Relaxed structures: SiSn

In SiSn, every Sn atom was replaced by Ge, Pd, Ta or Pb. Each began in the structure of SiSn, and the atoms and the lattice relaxed within its symmetry.

SiSn (P63/mmc), relaxed in PBEsol (our DFT code):
{"group": "P6_3/mmc", "cell": {"a": 3.805, "c": 6.998}, "sites": [["Si", "2c", "1/3", "2/3", 0.25], ["Sn", "2a", 0, 0, 0]]}

SiSn (P63/mmc), relaxed in optB86b-vdW (VASP):
{"group": "P6_3/mmc", "cell": {"a": 3.852, "c": 7.04}, "sites": [["Si", "2c", "1/3", "2/3", 0.25], ["Sn", "2a", 0, 0, 0]]}

SiSn (P63/mmc), relaxed in PBE (CP2K):
{"group": "P6_3/mmc", "cell": {"a": 3.899, "c": 7.094}, "sites": [["Si", "2c", "1/3", "2/3", 0.25], ["Sn", "2a", 0, 0, 0]]}

SiGe (P63/mmc), unstable to distortion according to a learned potential, relaxed in PBEsol (our DFT code):
{"group": "P6_3/mmc", "cell": {"a": 3.55, "c": 6.44}, "sites": [["Ge", "2a", 0, 0, 0], ["Si", "2c", "1/3", "2/3", 0.25]]}

SiGe (P63/mmc), unstable to distortion according to a learned potential, relaxed in optB86b-vdW (VASP):
{"group": "P6_3/mmc", "cell": {"a": 3.613, "c": 6.421}, "sites": [["Ge", "2a", 0, 0, 0], ["Si", "2c", "1/3", "2/3", 0.25]]}

SiPd (P63/mmc), unstable to distortion according to a learned potential, relaxed in PBEsol (our DFT code):
{"group": "P6_3/mmc", "cell": {"a": 3.65, "c": 5.331}, "sites": [["Pd", "2a", 0, 0, 0], ["Si", "2c", "1/3", "2/3", 0.25]]}

SiPd (P63/mmc), unstable to distortion according to a learned potential, relaxed in optB86b-vdW (VASP):
{"group": "P6_3/mmc", "cell": {"a": 3.656, "c": 5.433}, "sites": [["Pd", "2a", 0, 0, 0], ["Si", "2c", "1/3", "2/3", 0.25]]}

SiTa (P63/mmc), unstable to distortion according to a learned potential, relaxed in PBEsol (our DFT code):
{"group": "P6_3/mmc", "cell": {"a": 3.004, "c": 7.986}, "sites": [["Si", "2c", "1/3", "2/3", 0.25], ["Ta", "2a", 0, 0, 0]]}

SiTa (P63/mmc), unstable to distortion according to a learned potential, relaxed in optB86b-vdW (VASP):
{"group": "P6_3/mmc", "cell": {"a": 3.031, "c": 7.998}, "sites": [["Si", "2c", "1/3", "2/3", 0.25], ["Ta", "2a", 0, 0, 0]]}

SiPb (P63/mmc), relaxed in PBEsol (our DFT code):
{"group": "P6_3/mmc", "cell": {"a": 3.886, "c": 7.423}, "sites": [["Pb", "2a", 0, 0, 0], ["Si", "2c", "1/3", "2/3", 0.25]]}

SiPb (P63/mmc), relaxed in optB86b-vdW (VASP):
{"group": "P6_3/mmc", "cell": {"a": 3.933, "c": 7.497}, "sites": [["Pb", "2a", 0, 0, 0], ["Si", "2c", "1/3", "2/3", 0.25]]}

SiPb (P63/mmc), relaxed in r2SCAN (our DFT code):
{"group": "P6_3/mmc", "cell": {"a": 3.976, "c": 7.328}, "sites": [["Pb", "2a", 0, 0, 0], ["Si", "2c", "1/3", "2/3", 0.25]]}

SiPb (P63/mmc), relaxed in PBE (CP2K):
{"group": "P6_3/mmc", "cell": {"a": 3.999, "c": 7.537}, "sites": [["Pb", "2a", 0, 0, 0], ["Si", "2c", "1/3", "2/3", 0.25]]}

SiGe (P63/mmc), held on the lattice of SiSn, relaxed in PBEsol (our DFT code):
{"group": "P6_3/mmc", "cell": {"a": 3.805, "c": 6.998}, "sites": [["Ge", "2a", 0, 0, 0], ["Si", "2c", "1/3", "2/3", 0.25]]}

SiGe (P63/mmc), held on the lattice of SiSn, relaxed in optB86b-vdW (VASP):
{"group": "P6_3/mmc", "cell": {"a": 3.852, "c": 7.04}, "sites": [["Ge", "2a", 0, 0, 0], ["Si", "2c", "1/3", "2/3", 0.25]]}
